Relaxed structures: LaBiGa2O6

Hydrostatic pressure was applied to LaBiGa2O6. The atoms and the lattice relaxed at each pressure.

LaBiGa2O6 (P4/mmm), at 3 GPa, relaxed in PBE (VASP):
{"group": "P4/mmm", "cell": {"a": 3.89, "c": 7.768}, "sites": [["Bi", "1c", 0.5, 0.5, 0], ["Ga", "2g", 0, 0, 0.2489], ["La", "1d", 0.5, 0.5, 0.5], ["O", "1a", 0, 0, 0], ["O", "1b", 0, 0, 0.5], ["O", "4i", 0, 0.5, 0.2511]]}

LaBiGa2O6 (P4/mmm), at 6 GPa, relaxed in PBE (VASP):
{"group": "P4/mmm", "cell": {"a": 3.87, "c": 7.728}, "sites": [["Bi", "1c", 0.5, 0.5, 0], ["Ga", "2g", 0, 0, 0.2489], ["La", "1d", 0.5, 0.5, 0.5], ["O", "1a", 0, 0, 0], ["O", "1b", 0, 0, 0.5], ["O", "4i", 0, 0.5, 0.2509]]}

LaBiGa2O6 (P4/mmm), at 9 GPa, relaxed in PBE (VASP):
{"group": "P4/mmm", "cell": {"a": 3.851, "c": 7.691}, "sites": [["Bi", "1c", 0.5, 0.5, 0], ["Ga", "2g", 0, 0, 0.2489], ["La", "1d", 0.5, 0.5, 0.5], ["O", "1a", 0, 0, 0], ["O", "1b", 0, 0, 0.5], ["O", "4i", 0, 0.5, 0.2508]]}

LaBiGa2O6 (P4/mmm), at 12 GPa, relaxed in PBE (VASP):
{"group": "P4/mmm", "cell": {"a": 3.833, "c": 7.656}, "sites": [["Bi", "1c", 0.5, 0.5, 0], ["Ga", "2g", 0, 0, 0.2489], ["La", "1d", 0.5, 0.5, 0.5], ["O", "1a", 0, 0, 0], ["O", "1b", 0, 0, 0.5], ["O", "4i", 0, 0.5, 0.2507]]}
